Relaxed structures: AgAl

Films of AgAl with (11-20) faces were cut to different thicknesses. Each has the bulk's composition, and bare surfaces. Indices refer to the conventional cell of the ordered crystal (R-3m). On the cubic axes of the simpler crystal in which Al and Ag aren't told apart, (11-20) is of the type {110}. The in-plane lattice was held at the bulk's, and all atoms relaxed.

The (11-20) surface of AgAl (R-3m), 5.9 Å film, relaxed in PBE (Quantum ESPRESSO):
8
Lattice="4.7658 -0.0003 0 -1.8426 4.791 0 0 0 17.4495" pbc="T T F"
Ag 2.383 0 6.549
Al -0.921 2.396 6.783
Al 0 0 7.805
Ag 1.462 2.395 7.91
Ag 2.383 0 9.54
Al -0.921 2.396 9.644
Al 0 0 10.667
Ag 1.462 2.395 10.9

The (11-20) surface of AgAl (R-3m), 8.9 Å film, relaxed in PBE (Quantum ESPRESSO):
12
Lattice="4.7658 -0.0003 0 -1.8426 4.791 0 0 0 20.4158" pbc="T T F"
Ag 2.383 0 6.517
Al -0.921 2.396 6.605
Al 0 0 7.948
Ag 1.462 2.395 7.863
Ag 2.383 0 9.47
Al -0.921 2.396 9.503
Al 0 0 10.913
Ag 1.462 2.395 10.946
Al -0.921 2.396 12.468
Ag 2.383 0 12.553
Al 0 0 13.811
Ag 1.462 2.395 13.899
